Relaxed structures: AuAlSe2

In AuAlSe2, every Al atom was replaced by Sc, Ga or In. Each began in the structure of AuAlSe2, and the atoms and the lattice relaxed within its symmetry.

AuAlSe2 (P3m1), unstable to distortion according to a learned potential, relaxed in PBEsol (VASP):
{"group": "P3m1", "cell": {"a": 4.128, "c": 6.699}, "sites": [["Al", "1a", 0, 0, 0.5191], ["Au", "1c", "2/3", "1/3", 0.9849], ["Se", "1a", 0, 0, 0.8681], ["Se", "1c", "2/3", "1/3", 0.3779]]}

AuScSe2 (P3m1), held on the lattice of AuAlSe2, relaxed in PBEsol (VASP):
{"group": "P3m1", "cell": {"a": 4.128, "c": 6.699}, "sites": [["Au", "1c", "2/3", "1/3", 0.8139], ["Sc", "1a", 0, 0, 0.5705], ["Se", "1a", 0, 0, 0.9554], ["Se", "1c", "2/3", "1/3", 0.4103]]}
